Sc3Sb2Te (C2/m)

Sc3Sb2Te was modelled from Sc3Sb2Te (Immm) by rearranging the Sb and Te atoms into a pattern of space group C2/m.

Structure relaxed by r2SCAN in the program VASP. Relaxed separately: PBEsol (VASP) and the machine-learned potential MACE-MPA-0.

Computing times, on virtual CPUs of a shared Intel Xeon server
Method | k-points | One run
r2SCAN (VASP) | 5×4×5 | 3.7 min on 6 CPUs
PBEsol (VASP) | 5×4×5 | 3.7 min on 2 CPUs
SCAN+rVV10 (VASP) | 5×4×5 | 9.5 min on 2 CPUs
LAK (VASP) | 5×4×5 | 11 min on 2 CPUs
MACE-MPA-0 | n/a | under 1 s on 1 CPU
One run is the wall time to compute the 12-atom cell from scratch, at fixed geometry with those k-points, plus any analysis of its bands, orbitals and charges, which differs between methods.

The density of states is a broadened average over interpolated bands, and can be 20% or more from the value at the Fermi level itself.

Property | r2SCAN | PBEsol | MACE-MPA-0
Formation energy (eV/atom) | −1.220 | −1.075 | −1.038
Volume per atom (Å³) | 25.58 | 24.51 | 25.69
Bulk modulus (GPa) | n/a | n/a | 63
Density of states within 0.4 eV of E_F (states/eV per atom) | 0.44 | 0.43 | n/a

It has no band gap in r2SCAN, and the states at the Fermi level are mainly Sc d.

At 0 K, MACE-MPA-0 finds no imaginary vibration at the zone centre.

Monoclinic, C2/m (No. 12), with a = 7.210 Å, b = 12.509 Å, c = 7.216 Å, β = 109.4°
Sc 8j (0.249, 0.1632, 0.257), 4i (0.240, 0, 0.741)
Sb 2d (0, 1/2, 1/2), 2a (0, 0, 0), 4h (0, 0.1693, 1/2)
Te 4g (0, 0.3340, 0)